Relaxed structures: Hf3GeCN

The amount of O in Hf3GeCN was varied, by putting it in place of one N atom in cells of 48 and 24 atoms. In each cell the atoms and the lattice relaxed.

Hf3GeCN (P-3m1), relaxed in r2SCAN+SOC:
{"group": "P-3m1", "cell": {"a": 3.249, "c": 18.758}, "sites": [["C", "2d", "1/3", "2/3", 0.5736], ["Ge", "2c", 0, 0, 0.2486], ["Hf", "1a", 0, 0, 0], ["Hf", "1b", 0, 0, 0.5], ["Hf", "2d", "1/3", "2/3", 0.1369], ["Hf", "2d", "1/3", "2/3", 0.3623], ["N", "2d", "1/3", "2/3", 0.932]]}

Hf3GeCN (P-3m1), relaxed in HSE06:
{"group": "P-3m1", "cell": {"a": 3.242, "c": 18.868}, "sites": [["C", "2d", "1/3", "2/3", 0.5732], ["Ge", "2c", 0, 0, 0.2487], ["Hf", "1a", 0, 0, 0], ["Hf", "1b", 0, 0, 0.5], ["Hf", "2d", "1/3", "2/3", 0.1365], ["Hf", "2d", "1/3", "2/3", 0.363], ["N", "2d", "1/3", "2/3", 0.9324]]}

O substituting for N in Hf3GeCN (P-3m1), 12.5% O, relaxed in r2SCAN:
{"group": "P3m1", "cell": {"a": 6.498, "c": 18.804}, "sites": [["C", "1a", 0, 0, 0.5731], ["C", "1c", "2/3", "1/3", 0.4263], ["C", "3d", 0.1667, 0.3334, 0.4263], ["C", "3d", 0.5, 0.0001, 0.5732], ["Ge", "1b", "1/3", "2/3", 0.249], ["Ge", "1b", "1/3", "2/3", 0.7501], ["Ge", "3d", 0.332, 0.166, 0.7511], ["Ge", "3d", 0.3327, 0.1663, 0.2488], ["Hf", "1a", 0, 0, 0.1362], ["Hf", "1a", 0, 0, 0.3623], ["Hf", "1b", "1/3", "2/3", 0.4999], ["Hf", "1b", "1/3", "2/3", 0.9999], ["Hf", "1c", "2/3", "1/3", 0.6373], ["Hf", "1c", "2/3", "1/3", 0.8634], ["Hf", "3d", 0.0001, 0.5, 0.3622], ["Hf", "3d", 0.1666, 0.3332, 0.6373], ["Hf", "3d", 0.1707, 0.3415, 0.862], ["Hf", "3d", 0.3333, 0.1667, 0.4998], ["Hf", "3d", 0.3439, 0.172, 0.0019], ["Hf", "3d", 0.5001, 0.0002, 0.137], ["N", "1c", "2/3", "1/3", 0.0691], ["N", "3d", 0.166, 0.3321, 0.0674], ["N", "3d", 0.5002, 0.0004, 0.9325], ["O", "1a", 0, 0, 0.9351]]}

O substituting for N in Hf3GeCN (P-3m1), 12.5% O, relaxed in PBEsol:
{"group": "P3m1", "cell": {"a": 6.449, "c": 18.741}, "sites": [["C", "1a", 0, 0, 0.5729], ["C", "1c", "2/3", "1/3", 0.4267], ["C", "3d", 0.1667, 0.3334, 0.4267], ["C", "3d", 0.5, 0.0001, 0.573], ["Ge", "1b", "1/3", "2/3", 0.2489], ["Ge", "1b", "1/3", "2/3", 0.7505], ["Ge", "3d", 0.3323, 0.1662, 0.7512], ["Ge", "3d", 0.3328, 0.1664, 0.2487], ["Hf", "1a", 0, 0, 0.1356], ["Hf", "1a", 0, 0, 0.3626], ["Hf", "1b", "1/3", "2/3", 0.4999], ["Hf", "1b", "1/3", "2/3", 0.9999], ["Hf", "1c", "2/3", "1/3", 0.6371], ["Hf", "1c", "2/3", "1/3", 0.864], ["Hf", "3d", 0.0001, 0.5, 0.3626], ["Hf", "3d", 0.1666, 0.3332, 0.6372], ["Hf", "3d", 0.1699, 0.3399, 0.8626], ["Hf", "3d", 0.3333, 0.1666, 0.4999], ["Hf", "3d", 0.3425, 0.1713, 0.0016], ["Hf", "3d", 0.5, 0.0001, 0.1363], ["N", "1c", "2/3", "1/3", 0.0693], ["N", "3d", 0.1663, 0.3326, 0.0681], ["N", "3d", 0.5002, 0.0003, 0.9318], ["O", "1a", 0, 0, 0.9337]]}

O substituting for N in Hf3GeCN (P-3m1), 12.5% O, relaxed in r2SCAN+SOC:
{"group": "P3m1", "cell": {"a": 6.497, "c": 18.775}, "sites": [["C", "1a", 0, 0, 0.5732], ["C", "1c", "2/3", "1/3", 0.4263], ["C", "3d", 0.1667, 0.3334, 0.4263], ["C", "3d", 0.5, 0.0001, 0.5733], ["Ge", "1b", "1/3", "2/3", 0.2489], ["Ge", "1b", "1/3", "2/3", 0.7502], ["Ge", "3d", 0.3323, 0.1661, 0.7512], ["Ge", "3d", 0.3326, 0.1663, 0.2487], ["Hf", "1a", 0, 0, 0.1361], ["Hf", "1a", 0, 0, 0.3622], ["Hf", "1b", "1/3", "2/3", 0.4999], ["Hf", "1b", "1/3", "2/3", 0], ["Hf", "1c", "2/3", "1/3", 0.6374], ["Hf", "1c", "2/3", "1/3", 0.8635], ["Hf", "3d", 0, 0.5, 0.3622], ["Hf", "3d", 0.1666, 0.3332, 0.6374], ["Hf", "3d", 0.1707, 0.3415, 0.862], ["Hf", "3d", 0.3333, 0.1667, 0.4998], ["Hf", "3d", 0.344, 0.172, 0.0019], ["Hf", "3d", 0.5001, 0.0002, 0.1369], ["N", "1c", "2/3", "1/3", 0.0692], ["N", "3d", 0.166, 0.332, 0.0675], ["N", "3d", 0.5002, 0.0003, 0.9323], ["O", "1a", 0, 0, 0.9351]]}

O substituting for N in Hf3GeCN (P-3m1), 12.5% O, relaxed in HSE06:
{"group": "P3m1", "cell": {"a": 6.484, "c": 18.885}, "sites": [["C", "1a", 0, 0, 0.5728], ["C", "1c", "2/3", "1/3", 0.4266], ["C", "3d", 0.1667, 0.3334, 0.4266], ["C", "3d", 0.5, 0.0001, 0.5728], ["Ge", "1b", "1/3", "2/3", 0.249], ["Ge", "1b", "1/3", "2/3", 0.7501], ["Ge", "3d", 0.3325, 0.1662, 0.751], ["Ge", "3d", 0.3325, 0.1663, 0.2488], ["Hf", "1a", 0, 0, 0.1359], ["Hf", "1a", 0, 0, 0.3629], ["Hf", "1b", "1/3", "2/3", 0.4998], ["Hf", "1b", "1/3", "2/3", 0.9998], ["Hf", "1c", "2/3", "1/3", 0.6366], ["Hf", "1c", "2/3", "1/3", 0.8639], ["Hf", "3d", 0.0001, 0.5, 0.3628], ["Hf", "3d", 0.1666, 0.3333, 0.6367], ["Hf", "3d", 0.1706, 0.3413, 0.8624], ["Hf", "3d", 0.3333, 0.1667, 0.4998], ["Hf", "3d", 0.3437, 0.1719, 0.0019], ["Hf", "3d", 0.5003, 0.0006, 0.1365], ["N", "1c", "2/3", "1/3", 0.0688], ["N", "3d", 0.1662, 0.3324, 0.0671], ["N", "3d", 0.5002, 0.0003, 0.9329], ["O", "1a", 0, 0, 0.9355]]}

O substituting for N in Hf3GeCN (P-3m1), 25% O, relaxed in r2SCAN:
24
Lattice="3.2492 0 0 -1.6246 2.8139 0 0 0 37.6628" pbc="T T T"
N 1.625 0.938 1.262
Hf 0 1.876 2.559
Ge 0 0 4.66
Hf 0 1.876 6.797
C 1.625 0.938 8.002
Hf 0 0 9.385
C 0 1.876 10.764
Hf 1.625 0.938 11.972
Ge 0 0 14.111
Hf 1.625 0.938 16.211
O 0 1.876 17.651
Hf 0 0 18.971
N 1.625 0.938 20.132
Hf 0 1.876 21.425
Ge 0 0 23.54
Hf 0 1.876 25.667
C 1.625 0.938 26.872
Hf 0 0 28.254
C 0 1.876 29.634
Hf 1.625 0.938 30.84
Ge 0 0 32.976
Hf 1.625 0.938 35.078
N 0 1.876 36.375
Hf 0 0 37.649

O substituting for N in Hf3GeCN (P-3m1), 25% O, relaxed in PBEsol:
24
Lattice="3.2251 0 0 -1.6125 2.793 0 0 0 37.5089" pbc="T T T"
N 1.613 0.931 1.272
Hf 0 1.862 2.544
Ge 0 0 4.65
Hf 0 1.862 6.785
C 1.613 0.931 7.987
Hf 0 0 9.359
C 0 1.862 10.728
Hf 1.613 0.931 11.934
Ge 0 0 14.068
Hf 1.613 0.931 16.16
O 0 1.862 17.538
Hf 0 0 18.866
N 1.613 0.931 20.053
Hf 0 1.862 21.313
Ge 0 0 23.432
Hf 0 1.862 25.56
C 1.613 0.931 26.762
Hf 0 0 28.134
C 0 1.862 29.504
Hf 1.613 0.931 30.707
Ge 0 0 32.841
Hf 1.613 0.931 34.946
N 0 1.862 36.218
Hf 0 0 37.499

O substituting for N in Hf3GeCN (P-3m1), 25% O, relaxed in r2SCAN+SOC:
24
Lattice="3.2482 0 0 -1.6241 2.8131 0 0 0 37.6147" pbc="T T T"
N 1.624 0.938 1.262
Hf 0 1.875 2.554
Ge 0 0 4.652
Hf 0 1.875 6.786
C 1.624 0.938 7.989
Hf 0 0 9.371
C 0 1.875 10.748
Hf 1.624 0.938 11.956
Ge 0 0 14.092
Hf 1.624 0.938 16.189
O 0 1.875 17.63
Hf 0 0 18.949
N 1.624 0.938 20.108
Hf 0 1.875 21.398
Ge 0 0 23.511
Hf 0 1.875 25.635
C 1.624 0.938 26.838
Hf 0 0 28.219
C 0 1.875 29.598
Hf 1.624 0.938 30.803
Ge 0 0 32.935
Hf 1.624 0.938 35.034
N 0 1.875 36.326
Hf 0 0 37.601

O substituting for N in Hf3GeCN (P-3m1), 25% O, relaxed in HSE06:
24
Lattice="3.2425 0 0 -1.6212 2.8081 0 0 0 37.8167" pbc="T T T"
N 1.621 0.936 1.262
Hf 0 1.872 2.562
Ge 0 0 4.677
Hf 0 1.872 6.833
C 1.621 0.936 8.038
Hf 0 0 9.419
C 0 1.872 10.799
Hf 1.621 0.936 12.005
Ge 0 0 14.168
Hf 1.621 0.936 16.288
O 0 1.872 17.724
Hf 0 0 19.048
N 1.621 0.936 20.212
Hf 0 1.872 21.502
Ge 0 0 23.639
Hf 0 1.872 25.787
C 1.621 0.936 26.99
Hf 0 0 28.372
C 0 1.872 29.753
Hf 1.621 0.936 30.958
Ge 0 0 33.112
Hf 1.621 0.936 35.23
N 0 1.872 36.529
Hf 0 0 37.803
